Relaxed structures: MgHf4N5

The outermost plane of Mg on both faces of a (001) film of MgHf4N5 was replaced by Ca, Zn or Cd. The film has 40 atoms in its cell. They relaxed, at the in-plane lattice that an earlier step gave it.

A (001) film of MgHf4N5, about 9 Å thick ({100} on the underlying cubic axes), relaxed in PBEsol:
40
Lattice="7.079 0 0 0 7.079 0 0 0 19.6961" pbc="T T F"
N 0 0 6.451
N 4.241 1.395 6.482
N 1.395 2.838 6.482
Mg 3.54 3.54 6.515
N 5.684 4.241 6.482
N 2.838 5.684 6.482
Hf 2.127 0.738 6.618
Hf 6.341 2.127 6.618
Hf 0.738 4.952 6.618
Hf 4.952 6.341 6.618
Mg 0 0 8.729
N 2.093 0.684 8.677
N 6.395 2.093 8.677
N 0.684 4.986 8.677
N 4.986 6.395 8.677
Hf 4.251 1.452 8.786
Hf 1.452 2.828 8.786
N 3.54 3.54 8.753
Hf 5.627 4.251 8.786
Hf 2.828 5.627 8.786
N 0 0 10.943
Hf 2.087 0.711 10.91
Hf 6.368 2.087 10.91
Hf 0.711 4.992 10.91
Hf 4.992 6.368 10.91
N 4.224 1.446 11.019
N 1.446 2.855 11.019
Mg 3.54 3.54 10.967
N 5.633 4.224 11.019
N 2.855 5.633 11.019
Hf 4.277 1.412 13.078
Hf 1.412 2.802 13.078
Hf 5.667 4.277 13.078
Hf 2.802 5.667 13.078
Mg 0 0 13.181
N 2.145 0.702 13.214
N 6.377 2.145 13.214
N 3.54 3.54 13.245
N 0.702 4.934 13.214
N 4.934 6.377 13.214

A (001) film of MgHf4N5, about 9 Å thick ({100} on the underlying cubic axes), with Ca for the outermost Mg, relaxed in PBEsol:
40
Lattice="7.079 0 0 0 7.079 0 0 0 19.7942" pbc="T T F"
Ca 3.54 3.54 6.228
N 0 0 6.517
N 4.262 1.328 6.519
N 1.328 2.817 6.519
N 5.751 4.262 6.519
N 2.817 5.751 6.519
Hf 2.117 0.719 6.68
Hf 6.36 2.117 6.68
Hf 0.719 4.962 6.68
Hf 4.962 6.36 6.68
N 2.097 0.687 8.737
N 6.392 2.097 8.737
N 0.687 4.983 8.737
N 4.983 6.392 8.737
Mg 0 0 8.791
Hf 4.247 1.462 8.827
Hf 1.462 2.832 8.827
N 3.54 3.54 8.799
Hf 5.617 4.247 8.827
Hf 2.832 5.617 8.827
N 0 0 10.996
Hf 2.078 0.707 10.967
Hf 6.372 2.078 10.967
Mg 3.54 3.54 11.003
Hf 0.707 5.001 10.967
Hf 5.001 6.372 10.967
N 4.226 1.443 11.057
N 1.443 2.853 11.057
N 5.636 4.226 11.057
N 2.853 5.636 11.057
Hf 4.258 1.422 13.115
Hf 1.422 2.821 13.115
Hf 5.657 4.258 13.115
Hf 2.821 5.657 13.115
N 2.211 0.722 13.275
N 6.357 2.211 13.275
N 3.54 3.54 13.277
N 0.722 4.868 13.275
N 4.868 6.357 13.275
Ca 0 0 13.566

A (001) film of MgHf4N5, about 9 Å thick ({100} on the underlying cubic axes), with Zn for the outermost Mg, relaxed in PBEsol:
40
Lattice="7.079 0 0 0 7.079 0 0 0 19.7942" pbc="T T F"
N 0 0 6.497
N 4.244 1.384 6.536
N 1.384 2.835 6.536
N 5.695 4.244 6.536
N 2.835 5.695 6.536
Zn 3.54 3.54 6.615
Hf 2.127 0.756 6.663
Hf 6.323 2.127 6.663
Hf 0.756 4.952 6.663
Hf 4.952 6.323 6.663
N 2.091 0.687 8.722
N 6.392 2.091 8.722
N 0.687 4.988 8.722
N 4.988 6.392 8.722
Mg 0 0 8.765
Hf 4.25 1.449 8.836
Hf 1.449 2.829 8.836
N 3.54 3.54 8.825
Hf 5.63 4.25 8.836
Hf 2.829 5.63 8.836
N 0 0 10.969
Hf 2.09 0.711 10.958
Hf 6.369 2.09 10.958
Mg 3.54 3.54 11.029
Hf 0.711 4.989 10.958
Hf 4.989 6.369 10.958
N 4.226 1.448 11.072
N 1.448 2.853 11.072
N 5.631 4.226 11.072
N 2.853 5.631 11.072
Hf 4.295 1.413 13.131
Hf 1.413 2.784 13.131
Hf 5.666 4.295 13.131
Hf 2.784 5.666 13.131
Zn 0 0 13.179
N 2.155 0.704 13.259
N 6.375 2.155 13.259
N 3.54 3.54 13.297
N 0.704 4.924 13.259
N 4.924 6.375 13.259

A (001) film of MgHf4N5, about 9 Å thick ({100} on the underlying cubic axes), with Cd for the outermost Mg, relaxed in PBEsol:
40
Lattice="7.079 0 0 0 7.079 0 0 0 19.7942" pbc="T T F"
Cd 3.54 3.54 4.778
N 0 0 6.493
Hf 2.145 0.811 6.622
N 4.276 1.262 6.605
Hf 6.268 2.145 6.622
N 1.262 2.803 6.605
N 5.817 4.276 6.605
Hf 0.811 4.934 6.622
N 2.803 5.817 6.605
Hf 4.934 6.268 6.622
Mg 0 0 8.715
N 2.113 0.719 8.708
N 6.36 2.113 8.708
N 0.719 4.966 8.708
N 4.966 6.36 8.708
Hf 4.237 1.462 8.81
Hf 1.462 2.842 8.81
Hf 5.617 4.237 8.81
Hf 2.842 5.617 8.81
N 3.54 3.54 8.925
N 0 0 10.869
Hf 2.077 0.698 10.984
Hf 6.381 2.077 10.984
Hf 0.698 5.002 10.984
Hf 5.002 6.381 10.984
N 4.259 1.426 11.086
N 1.426 2.82 11.086
Mg 3.54 3.54 11.079
N 5.653 4.259 11.086
N 2.82 5.653 11.086
N 2.277 0.737 13.189
Hf 4.351 1.394 13.172
N 6.342 2.277 13.189
Hf 1.394 2.728 13.172
Hf 5.685 4.351 13.172
N 0.737 4.802 13.189
Hf 2.728 5.685 13.172
N 4.802 6.342 13.189
N 3.54 3.54 13.301
Cd 0 0 15.016
